Trigonal Au3Zn2 from first principles

This crystal was built from Ag3Zn2 (R-3m; itself made from Ag by substitution) by replacing Ag by Au.

PBE: plane-wave DFT (VASP), gave the structure
PET-MAD-S 1.6: machine-learned potential, relaxed for itself

Computing times, on virtual CPUs of a shared server
Method | k-points | One run
PBE (VASP) | 13×13×13 | 3.2 min on 1 CPU
r2SCAN (VASP) | 13×13×13 | 4.9 min on 8 CPUs
PET-MAD-S 1.6 | n/a | under 1 s on 1 CPU
One run is the wall time to compute the 5-atom cell from scratch, at fixed geometry with those k-points, plus any analysis of its bands, orbitals and charges, which differs between methods.

The density of states is a broadened average over interpolated bands, and can be 20% or more from the value at the Fermi level itself.

data_Au3Zn2
_symmetry_space_group_name_H-M 'R-3m'
_symmetry_Int_Tables_number 166
_cell_length_a 2.942
_cell_length_b 2.942
_cell_length_c 33.828
_cell_angle_alpha 90
_cell_angle_beta 90
_cell_angle_gamma 120
loop_
_atom_site_label
_atom_site_fract_x
_atom_site_fract_y
_atom_site_fract_z
Zn1 0 0 0.3023
Au1 0 0 0.0943
Au2 0 0 0.5

Property | Method and value
Formation energy (eV/atom) | PBE gives −0.061, PET-MAD-S 1.6 gives −0.058
Volume per atom (Å³) | PBE gives 16.90, PET-MAD-S 1.6 gives 16.48
Bulk modulus (GPa) | PET-MAD-S 1.6 gives 105
Density of states at E_F (states/eV per atom) | PBE gives 0.29

It has no band gap in PBE. With 18×18×18 k-points in place of 13×13×13, PBE gives a density of states at E_F of 0.35 states/eV per atom. Local-orbital PBEsol in the program SIESTA disagrees on the bulk modulus, giving 162 GPa.

At 0 K, local-orbital PBEsol in the program SIESTA finds no imaginary vibration at the zone centre.